Relaxed structures: In

Films of In with (001) faces were cut to different thicknesses. Each has the bulk's composition, and bare surfaces. The in-plane lattice was held at the bulk's, and all atoms relaxed.

The (001) surface of In (Im-3m), 5.7 Å film, relaxed in PBE (Quantum ESPRESSO):
3
Lattice="3.815 0 0 0 3.815 0 0 0 16.8102" pbc="T T F"
In 1.907 1.907 6.533
In 0 0 8.405
In 1.907 1.907 10.277

The (001) surface of In (Im-3m), 9.5 Å film, relaxed in PBE (Quantum ESPRESSO):
5
Lattice="3.815 0 0 0 3.815 0 0 0 20.6204" pbc="T T F"
In 1.907 1.907 6.714
In 0 0 8.549
In 1.907 1.907 10.31
In 0 0 12.071
In 1.907 1.907 13.906

The (001) surface of In (Im-3m), 13.3 Å film, relaxed in PBE (Quantum ESPRESSO):
7
Lattice="3.815 0 0 0 3.815 0 0 0 24.4306" pbc="T T F"
In 1.907 1.907 6.556
In 0 0 8.414
In 1.907 1.907 10.307
In 0 0 12.215
In 1.907 1.907 14.124
In 0 0 16.017
In 1.907 1.907 17.875

The (001) surface of In (Im-3m), 17.1 Å film, relaxed in PBE (Quantum ESPRESSO):
9
Lattice="3.815 0 0 0 3.815 0 0 0 28.2408" pbc="T T F"
In 1.907 1.907 6.672
In 0 0 8.508
In 1.907 1.907 10.313
In 0 0 12.177
In 1.907 1.907 14.12
In 0 0 16.063
In 1.907 1.907 17.927
In 0 0 19.733
In 1.907 1.907 21.569
